Relaxed structures: Zr4CuAs

Films of Zr4CuAs with (101) faces were cut to different thicknesses. Each has the bulk's composition, and bare surfaces. Indices refer to the conventional cell of the ordered crystal (P4/mcc). The in-plane lattice was held at the bulk's, and all atoms relaxed.

The (101) surface of Zr4CuAs (P4/mcc), 4.1 Å film, relaxed in r2SCAN:
12
Lattice="6.5447 0 0 0 8.5307 0 0 0 15.8766" pbc="T T F"
As 3.333 5.039 6.493
Zr 5.525 3.427 6.739
Zr 2.49 7.779 6.73
Cu 0.005 0.824 6.928
Zr 2.232 2.6 7.348
Zr 5.401 6.763 7.625
Zr 1.143 5.253 8.252
Zr 4.313 0.885 8.529
Cu 6.54 2.661 8.949
Zr 1.02 0.058 9.138
Zr 4.054 4.237 9.147
As 3.211 6.976 9.384

The (101) surface of Zr4CuAs (P4/mcc), 4.1 Å film, relaxed in PBEsol:
12
Lattice="6.4786 0 0 0 8.4382 0 0 0 15.8766" pbc="T T F"
As 3.298 4.997 6.513
Zr 5.471 3.396 6.731
Zr 2.449 7.699 6.754
Cu 0.002 0.816 6.937
Zr 2.217 2.57 7.348
Zr 5.348 6.695 7.618
Zr 1.13 5.191 8.259
Zr 4.261 0.877 8.528
Cu 6.477 2.631 8.939
Zr 1.007 0.051 9.146
Zr 4.03 4.187 9.122
As 3.181 6.889 9.363

The (101) surface of Zr4CuAs (P4/mcc), 6.2 Å film, relaxed in r2SCAN:
18
Lattice="6.5447 0 0 0 8.5307 0 0 0 17.9498" pbc="T T F"
As 3.31 4.952 6.559
Zr 2.34 7.712 6.642
Zr 5.467 3.276 6.672
Cu 0.075 0.826 6.917
Zr 2.191 2.533 7.32
Zr 5.477 6.831 7.384
Zr 1.031 5.243 8.591
Zr 4.259 0.961 8.654
Cu 6.534 2.614 8.975
As 3.268 6.879 8.975
Zr 4.259 4.266 9.296
Zr 1.031 8.516 9.358
Zr 2.191 2.694 10.63
Zr 5.477 6.927 10.566
Cu 0.075 4.402 11.033
Zr 5.467 1.952 11.278
Zr 2.34 6.046 11.308
As 3.31 0.276 11.391

The (101) surface of Zr4CuAs (P4/mcc), 6.2 Å film, relaxed in PBEsol:
18
Lattice="6.4786 0 0 0 8.4382 0 0 0 17.9498" pbc="T T F"
As 3.261 4.934 6.629
Zr 5.429 3.306 6.709
Zr 2.3 7.658 6.675
Cu 0.054 0.838 6.96
Zr 2.187 2.519 7.34
Zr 5.43 6.756 7.392
Zr 4.214 0.946 8.635
Zr 1.029 5.173 8.571
Cu 6.47 2.585 8.975
As 3.239 6.805 8.975
Zr 4.214 4.225 9.315
Zr 1.029 8.436 9.378
Zr 2.187 2.652 10.61
Zr 5.43 6.853 10.558
Cu 0.054 4.333 10.99
Zr 5.429 1.865 11.241
As 3.261 0.237 11.321
Zr 2.3 5.951 11.275

The (101) surface of Zr4CuAs (P4/mcc), 8.3 Å film, relaxed in r2SCAN:
24
Lattice="6.5447 0 0 0 8.5307 0 0 0 20.0229" pbc="T T F"
As 3.361 4.939 6.559
Zr 2.394 7.684 6.636
Zr 5.567 3.323 6.692
Cu 0.118 0.824 6.856
Zr 2.232 2.544 7.354
Zr 5.492 6.808 7.414
Zr 1.055 5.219 8.47
Zr 4.326 0.914 8.555
Cu 6.535 2.649 8.998
As 3.282 6.809 9.012
Zr 1.021 0.016 9.283
Zr 4.299 4.254 9.328
Zr 2.246 2.716 10.695
Zr 5.523 6.954 10.74
As 3.263 0.161 11.01
Cu 0.009 4.321 11.025
Zr 2.218 6.056 11.467
Zr 5.489 1.751 11.553
Zr 1.052 0.162 12.609
Zr 4.313 4.426 12.669
Cu 6.427 6.146 13.167
Zr 0.978 3.648 13.331
Zr 4.15 7.817 13.387
As 3.184 2.031 13.464

The (101) surface of Zr4CuAs (P4/mcc), 8.3 Å film, relaxed in PBEsol:
24
Lattice="6.4786 0 0 0 8.4382 0 0 0 20.0229" pbc="T T F"
As 3.286 4.937 6.638
Zr 5.474 3.32 6.723
Zr 2.37 7.672 6.683
Cu 0.08 0.834 6.916
Zr 2.202 2.535 7.409
Zr 5.431 6.743 7.418
Zr 1.033 5.159 8.48
Zr 4.272 0.911 8.564
Cu 6.463 2.612 9.016
As 3.244 6.744 9.022
Zr 1.009 0.012 9.301
Zr 4.251 4.21 9.331
Zr 2.228 2.685 10.692
Zr 5.469 6.882 10.722
As 3.235 0.151 11.001
Cu 0.016 4.282 11.007
Zr 5.445 1.736 11.543
Zr 2.207 5.984 11.459
Zr 1.047 0.152 12.605
Zr 4.277 4.359 12.614
Cu 6.399 6.06 13.107
Zr 1.005 3.575 13.3
Zr 4.108 7.66 13.34
As 3.193 1.958 13.385
